Relaxed structures: AlTaO4

In AlTaO4, one O atom in 24 (site 1 of 4) was replaced by N, P or Cl. All runs used one cell of 36 atoms, in which the atoms and the lattice relaxed.

N substituting for O (site 1 of 4) in AlTaO4 (C2/m), 1 in 24, spin-polarized, relaxed in PBEsol:
36
Lattice="1.961 -3.8018 -6.1384 -4.1247 1.9002 -6.1486 6.0857 5.7021 0.0111" pbc="T T T"
O -0.82 -0.025 -11.049
Ta -1.331 -1.902 -10.86
O 1.275 -0.008 -9.362
O 1.28 3.803 -9.357
O 4.606 3.796 -9.044
Ta 1.119 0 -7.561
Ta 1.121 3.8 -7.553
O 0.64 -1.902 -7.39
O 0.642 1.9 -7.384
Al 4.769 -0.003 -7.218
Al -1.321 1.903 -7.242
Al 4.765 3.801 -7.227
O -0.952 0.007 -7.043
O 2.924 0.029 -6.955
O -3.159 1.9 -6.984
O 5.131 1.898 -6.998
O -0.949 3.796 -7.04
O 2.923 3.77 -6.949
O 0.98 -0.036 -5.324
O 4.883 -0.028 -5.272
O -1.2 1.901 -5.28
O 7.083 1.901 -5.298
O 0.981 3.837 -5.32
O 4.881 3.828 -5.273
Al -0.842 0.001 -5.043
Al 5.246 1.902 -5.02
Al -0.841 3.798 -5.039
O 3.305 5.725 -4.902
N 3.258 1.901 -4.835
Ta 2.774 -0.029 -4.728
Ta 2.775 3.831 -4.718
O -0.69 0.005 -3.224
O 2.66 0.018 -2.916
O 2.655 3.789 -2.905
Ta 5.254 5.703 -1.411
O 4.769 3.802 -1.242

P substituting for O (site 1 of 4) in AlTaO4 (C2/m), 1 in 24, spin-polarized, relaxed in PBEsol:
36
Lattice="1.9391 -3.9559 -6.1012 -4.1412 1.9742 -6.1298 6.0942 5.9457 0.0278" pbc="T T T"
O -0.818 -0.193 -11.078
Ta -1.345 -2.011 -10.821
O 1.216 -0.075 -9.338
O 1.304 4.025 -9.295
O -1.457 1.717 -9.013
O 4.605 3.935 -8.984
Ta 1.095 -0.027 -7.536
Ta 1.093 3.959 -7.499
O 0.625 -2.006 -7.371
O 0.737 1.966 -7.361
Al -1.288 1.942 -7.219
Al 4.767 4.002 -7.163
Al 4.762 0.064 -7.12
O -0.928 3.881 -7.077
O -0.924 0.005 -7.004
O -3.177 1.948 -6.978
O 2.896 -0.072 -6.931
O 5.125 2.019 -6.853
O 2.906 4.038 -6.884
O 0.966 -0.244 -5.309
O 4.781 -0.184 -5.254
O -1.137 1.962 -5.294
O 0.931 4.209 -5.303
O 7.085 2.016 -5.228
O 4.854 4.077 -5.209
Al -0.851 3.903 -5.062
Al -0.809 0.024 -5.031
Al 5.274 2.227 -4.95
O 3.376 6.07 -4.944
Ta 2.752 -0.335 -4.696
P 2.91 1.985 -4.655
Ta 2.694 4.281 -4.648
O -0.71 0.027 -3.214
O 2.615 4.261 -2.834
Ta 5.243 5.941 -1.383
O 4.75 3.986 -1.244

Cl substituting for O (site 1 of 4) in AlTaO4 (C2/m), 1 in 24, spin-polarized, relaxed in PBEsol:
36
Lattice="1.9163 -3.8894 -6.1011 -4.1665 1.9408 -6.1521 6.1054 5.8538 0.0484" pbc="T T T"
O -0.758 -0.121 -11.095
Ta -1.345 -1.956 -10.853
O 1.257 -0.04 -9.348
O 1.126 3.932 -9.338
O -1.421 1.595 -9.013
O 4.598 3.9 -9.001
Ta 1.096 -0.025 -7.533
Ta 1.061 3.918 -7.511
O 0.622 -1.982 -7.442
O 0.667 1.937 -7.354
Al 4.744 0.119 -7.162
Al -1.298 1.879 -7.234
Al 4.742 3.885 -7.176
O -0.943 -0.057 -6.979
O -3.154 1.937 -7.003
O -0.969 3.911 -7.036
O 2.893 0.009 -6.915
O 5.141 2.013 -6.896
O 2.878 3.907 -6.914
O 0.962 -0.365 -5.366
O 0.913 4.227 -5.38
O -1.114 1.923 -5.307
O 4.715 0.186 -5.2
O 7.123 1.978 -5.231
O 4.748 3.828 -5.181
Al -0.802 3.793 -5.055
Al -0.797 -0.039 -5.049
Al 5.332 2.006 -4.972
O 3.43 5.968 -4.935
Ta 2.751 -0.262 -4.673
Ta 2.711 4.185 -4.66
Cl 2.18 1.954 -4.261
O -0.617 -0.005 -3.254
O 2.672 4.28 -2.85
Ta 5.31 5.858 -1.405
O 4.771 3.957 -1.258
